Relaxed structures: InSb

In InSb, one In atom in 12 (next to 6 Sb) was replaced by Zn, Cd or Sn. All runs used one cell of 24 atoms, in which the atoms and the lattice relaxed.

InSb (Cmcm), relaxed in PBE:
{"group": "Cmcm", "cell": {"a": 6.147, "b": 6.209, "c": 18.544}, "sites": [["In", "4c", 0, 0.0661, 0.25], ["In", "8f", 0, 0.4515, 0.0904], ["Sb", "4c", 0, 0.4375, 0.75], ["Sb", "8f", 0, 0.0479, 0.5764]]}

Zn substituting for In (next to 6 Sb) in InSb (Cmcm), 1 in 12, relaxed in PBE:
24
Lattice="6.1037 0 0 0 -6.1736 0 3.0519 -3.0868 -18.506" pbc="T T T"
Sb 3.052 -8.989 -17.11
Sb 6.104 -5.84 -17.002
In 6.104 -8.895 -16.78
In 3.052 -5.895 -16.816
Sb 3.052 -6.64 -13.88
Zn 6.104 -6.603 -13.88
In 3.052 -3.581 -13.88
Sb 6.104 -3.535 -13.88
In 6.104 -2.721 -10.979
In 3.052 -5.895 -10.943
Sb 6.104 -5.84 -10.757
Sb 3.052 -2.815 -10.649
Sb 6.104 -6.412 -7.916
Sb 3.052 -3.374 -7.821
In 3.052 -6.468 -7.598
In 6.104 -3.327 -7.611
In 6.104 -5.799 -4.69
Sb 3.052 -5.818 -4.629
In 3.052 -2.713 -4.563
Sb 6.104 -2.731 -4.624
In 6.104 -3.382 -1.655
In 3.052 -6.414 -1.642
Sb 6.104 -0.287 -1.432
Sb 3.052 -3.326 -1.337

Cd substituting for In (next to 6 Sb) in InSb (Cmcm), 1 in 12, relaxed in PBE:
24
Lattice="6.1275 0 0 0 -6.1895 0 3.0638 -3.0947 -18.6087" pbc="T T T"
Sb 3.064 -9.007 -17.207
Sb 6.128 -5.889 -17.194
In 6.128 -8.97 -16.914
In 3.064 -5.903 -16.931
Sb 3.064 -6.583 -13.957
Cd 6.128 -6.602 -13.957
In 3.064 -3.521 -13.957
Sb 6.128 -3.502 -13.957
In 3.064 -5.903 -10.982
In 6.128 -2.78 -10.999
Sb 6.128 -5.889 -10.719
Sb 3.064 -2.817 -10.707
Sb 6.128 -6.46 -7.895
Sb 3.064 -3.39 -7.881
In 3.064 -6.488 -7.623
In 6.128 -3.366 -7.627
Sb 3.064 -5.811 -4.656
In 6.128 -5.791 -4.671
In 3.064 -2.696 -4.633
Sb 6.128 -2.716 -4.649
In 3.064 -6.461 -1.678
In 6.128 -3.393 -1.681
Sb 3.064 -3.365 -1.41
Sb 6.128 -0.295 -1.423

Sn substituting for In (next to 6 Sb) in InSb (Cmcm), 1 in 12, relaxed in PBE:
24
Lattice="6.1529 0 0 0 -6.2224 0 3.0764 -3.1112 -18.4241" pbc="T T T"
Sb 3.076 -9.012 -17.044
Sb 6.153 -5.895 -16.987
In 6.153 -9.004 -16.8
In 3.076 -5.897 -16.792
Sb 3.076 -6.569 -13.818
Sn 6.153 -6.584 -13.818
In 3.076 -3.48 -13.818
Sb 6.153 -3.446 -13.818
In 3.076 -5.897 -10.844
In 6.153 -2.782 -10.836
Sb 6.153 -5.895 -10.65
Sb 3.076 -2.79 -10.592
Sb 6.153 -6.576 -7.801
Sb 3.076 -3.473 -7.78
In 3.076 -6.589 -7.557
In 6.153 -3.466 -7.555
Sb 3.076 -5.815 -4.607
In 6.153 -5.789 -4.629
In 3.076 -2.678 -4.583
Sb 6.153 -2.704 -4.605
In 6.153 -3.478 -1.655
In 3.076 -0.355 -1.657
Sb 3.076 -3.465 -1.411
Sb 6.153 -0.362 -1.432
